Relaxed structures: Ta5WMn4

In Ta5WMn4 at 3 GPa, every Mn atom was replaced by Ti, Cr, Fe or Co. Each began in the structure of Ta5WMn4, and the atoms and the lattice relaxed at 3 GPa within its symmetry.

Ta5WTi4 (P4/mmm), at 3 GPa, relaxed in r2SCAN:
{"group": "P4/mmm", "cell": {"a": 3.222, "c": 16.367}, "sites": [["Ta", "1a", 0, 0, 0], ["Ta", "2g", 0, 0, 0.1999], ["Ta", "2g", 0, 0, 0.4045], ["Ti", "2h", 0.5, 0.5, 0.1008], ["Ti", "2h", 0.5, 0.5, 0.3005], ["W", "1d", 0.5, 0.5, 0.5]]}

Ta5WTi4 (P4/mmm), at 3 GPa, relaxed in PBEsol:
{"group": "P4/mmm", "cell": {"a": 3.203, "c": 16.135}, "sites": [["Ta", "1a", 0, 0, 0], ["Ta", "2g", 0, 0, 0.1995], ["Ta", "2g", 0, 0, 0.4032], ["Ti", "2h", 0.5, 0.5, 0.1007], ["Ti", "2h", 0.5, 0.5, 0.2996], ["W", "1d", 0.5, 0.5, 0.5]]}

Ta5WTi4 (P4/mmm), at 3 GPa, relaxed in r2SCAN+rVV10:
{"group": "P4/mmm", "cell": {"a": 3.215, "c": 16.304}, "sites": [["Ta", "1a", 0, 0, 0], ["Ta", "2g", 0, 0, 0.1998], ["Ta", "2g", 0, 0, 0.4042], ["Ti", "2h", 0.5, 0.5, 0.1007], ["Ti", "2h", 0.5, 0.5, 0.3005], ["W", "1d", 0.5, 0.5, 0.5]]}

Ta5WTi4 (P4/mmm), at 3 GPa, relaxed in HSE06:
{"group": "P4/mmm", "cell": {"a": 3.201, "c": 16.688}, "sites": [["Ta", "1a", 0, 0, 0], ["Ta", "2g", 0, 0, 0.1993], ["Ta", "2g", 0, 0, 0.4061], ["Ti", "2h", 0.5, 0.5, 0.099], ["Ti", "2h", 0.5, 0.5, 0.3024], ["W", "1d", 0.5, 0.5, 0.5]]}

Ta5WCr4 (P4/mmm), at 3 GPa, relaxed in r2SCAN:
{"group": "P4/mmm", "cell": {"a": 3.101, "c": 15.514}, "sites": [["Cr", "2h", 0.5, 0.5, 0.0983], ["Cr", "2h", 0.5, 0.5, 0.2953], ["Ta", "1a", 0, 0, 0], ["Ta", "2g", 0, 0, 0.1962], ["Ta", "2g", 0, 0, 0.3925], ["W", "1d", 0.5, 0.5, 0.5]]}

Ta5WCr4 (P4/mmm), at 3 GPa, relaxed in PBEsol:
{"group": "P4/mmm", "cell": {"a": 3.082, "c": 15.412}, "sites": [["Cr", "2h", 0.5, 0.5, 0.0982], ["Cr", "2h", 0.5, 0.5, 0.2951], ["Ta", "1a", 0, 0, 0], ["Ta", "2g", 0, 0, 0.1962], ["Ta", "2g", 0, 0, 0.3926], ["W", "1d", 0.5, 0.5, 0.5]]}

Ta5WCr4 (P4/mmm), at 3 GPa, relaxed in r2SCAN+rVV10:
{"group": "P4/mmm", "cell": {"a": 3.093, "c": 15.474}, "sites": [["Cr", "2h", 0.5, 0.5, 0.0983], ["Cr", "2h", 0.5, 0.5, 0.2953], ["Ta", "1a", 0, 0, 0], ["Ta", "2g", 0, 0, 0.1962], ["Ta", "2g", 0, 0, 0.3925], ["W", "1d", 0.5, 0.5, 0.5]]}

Ta5WCr4 (P4/mmm), at 3 GPa, relaxed in HSE06:
{"group": "P4/mmm", "cell": {"a": 3.092, "c": 15.517}, "sites": [["Cr", "2h", 0.5, 0.5, 0.0982], ["Cr", "2h", 0.5, 0.5, 0.2956], ["Ta", "1a", 0, 0, 0], ["Ta", "2g", 0, 0, 0.1957], ["Ta", "2g", 0, 0, 0.391], ["W", "1d", 0.5, 0.5, 0.5]]}

Ta5WFe4 (P4/mmm), at 3 GPa, spin-polarized, relaxed in r2SCAN:
{"group": "P4/mmm", "cell": {"a": 3.094, "c": 15.41}, "sites": [["Fe", "2h", 0.5, 0.5, 0.0984], ["Fe", "2h", 0.5, 0.5, 0.2943], ["Ta", "1a", 0, 0, 0], ["Ta", "2g", 0, 0, 0.1957], ["Ta", "2g", 0, 0, 0.3929], ["W", "1d", 0.5, 0.5, 0.5]]}

Ta5WFe4 (P4/mmm), at 3 GPa, spin-polarized, relaxed in PBEsol:
{"group": "P4/mmm", "cell": {"a": 3.072, "c": 15.125}, "sites": [["Fe", "2h", 0.5, 0.5, 0.0981], ["Fe", "2h", 0.5, 0.5, 0.2921], ["Ta", "1a", 0, 0, 0], ["Ta", "2g", 0, 0, 0.195], ["Ta", "2g", 0, 0, 0.3925], ["W", "1d", 0.5, 0.5, 0.5]]}

Ta5WFe4 (P4/mmm), at 3 GPa, spin-polarized, relaxed in r2SCAN+rVV10:
{"group": "P4/mmm", "cell": {"a": 3.085, "c": 15.359}, "sites": [["Fe", "2h", 0.5, 0.5, 0.0983], ["Fe", "2h", 0.5, 0.5, 0.2942], ["Ta", "1a", 0, 0, 0], ["Ta", "2g", 0, 0, 0.1957], ["Ta", "2g", 0, 0, 0.3928], ["W", "1d", 0.5, 0.5, 0.5]]}

Ta5WFe4 (P4/mmm), at 3 GPa, spin-polarized, relaxed in HSE06:
{"group": "P4/mmm", "cell": {"a": 3.133, "c": 15.567}, "sites": [["Fe", "2h", 0.5, 0.5, 0.0985], ["Fe", "2h", 0.5, 0.5, 0.2961], ["Ta", "1a", 0, 0, 0], ["Ta", "2g", 0, 0, 0.1976], ["Ta", "2g", 0, 0, 0.396], ["W", "1d", 0.5, 0.5, 0.5]]}

Ta5WCo4 (P4/mmm), at 3 GPa, relaxed in r2SCAN:
{"group": "P4/mmm", "cell": {"a": 3.167, "c": 14.347}, "sites": [["Co", "2h", 0.5, 0.5, 0.0957], ["Co", "2h", 0.5, 0.5, 0.2863], ["Ta", "1a", 0, 0, 0], ["Ta", "2g", 0, 0, 0.1912], ["Ta", "2g", 0, 0, 0.3906], ["W", "1d", 0.5, 0.5, 0.5]]}

Ta5WCo4 (P4/mmm), at 3 GPa, relaxed in PBEsol:
{"group": "P4/mmm", "cell": {"a": 3.153, "c": 14.274}, "sites": [["Co", "2h", 0.5, 0.5, 0.0956], ["Co", "2h", 0.5, 0.5, 0.2866], ["Ta", "1a", 0, 0, 0], ["Ta", "2g", 0, 0, 0.1914], ["Ta", "2g", 0, 0, 0.3906], ["W", "1d", 0.5, 0.5, 0.5]]}

Ta5WCo4 (P4/mmm), at 3 GPa, relaxed in r2SCAN+rVV10:
{"group": "P4/mmm", "cell": {"a": 3.158, "c": 14.313}, "sites": [["Co", "2h", 0.5, 0.5, 0.0957], ["Co", "2h", 0.5, 0.5, 0.2865], ["Ta", "1a", 0, 0, 0], ["Ta", "2g", 0, 0, 0.1912], ["Ta", "2g", 0, 0, 0.3906], ["W", "1d", 0.5, 0.5, 0.5]]}

Ta5WCo4 (P4/mmm), at 3 GPa, relaxed in HSE06:
{"group": "P4/mmm", "cell": {"a": 3.168, "c": 14.269}, "sites": [["Co", "2h", 0.5, 0.5, 0.0951], ["Co", "2h", 0.5, 0.5, 0.285], ["Ta", "1a", 0, 0, 0], ["Ta", "2g", 0, 0, 0.19], ["Ta", "2g", 0, 0, 0.3904], ["W", "1d", 0.5, 0.5, 0.5]]}
